Relaxed structures: NbMo2

One point defect at a time was put into NbMo2: Nb vacancy; Mo-on-Nb antisite. The perfect cell has 27 atoms. Its lattice was held, and the atoms relaxed.

A neutral Nb vacancy in NbMo2 (P-3m1), 27-atom cell, relaxed in r2SCAN (VASP):
{"group": "R-3m", "cell": {"a": 13.509, "c": 8.37}, "sites": [["Mo", "18h", 0.1098, 0.2196, 0.4454], ["Mo", "18h", 0.1099, 0.2198, 0.1106], ["Mo", "18h", 0.1103, 0.2206, 0.783], ["Nb", "6c", 0, 0, 0.3206], ["Nb", "18f", 0, 0.334, 0]]}

A neutral Nb vacancy in NbMo2 (P-3m1), 27-atom cell, relaxed in PBEsol (Quantum ESPRESSO):
{"group": "R-3m", "cell": {"a": 13.392, "c": 8.299}, "sites": [["Mo", "18h", 0.1099, 0.2198, 0.1104], ["Mo", "18h", 0.11, 0.2199, 0.4452], ["Mo", "18h", 0.1103, 0.2206, 0.7824], ["Nb", "6c", 0, 0, 0.3214], ["Nb", "18f", 0, 0.3338, 0]]}

A neutral Mo-on-Nb antisite in NbMo2 (P-3m1), 27-atom cell, relaxed in r2SCAN (VASP):
{"group": "R-3m", "cell": {"a": 13.509, "c": 8.37}, "sites": [["Mo", "3a", 0, 0, 0], ["Mo", "18h", 0.1105, 0.221, 0.1117], ["Mo", "18h", 0.1107, 0.2214, 0.4461], ["Mo", "18h", 0.1111, 0.2222, 0.7803], ["Nb", "6c", 0, 0, 0.33], ["Nb", "18f", 0, 0.3337, 0]]}

A neutral Mo-on-Nb antisite in NbMo2 (P-3m1), 27-atom cell, relaxed in PBEsol (Quantum ESPRESSO):
{"group": "R-3m", "cell": {"a": 13.392, "c": 8.299}, "sites": [["Mo", "3a", 0, 0, 0], ["Mo", "18h", 0.1106, 0.2211, 0.1113], ["Mo", "18h", 0.1107, 0.2215, 0.4457], ["Mo", "18h", 0.111, 0.2221, 0.78], ["Nb", "6c", 0, 0, 0.3301], ["Nb", "18f", 0, 0.3337, 0]]}
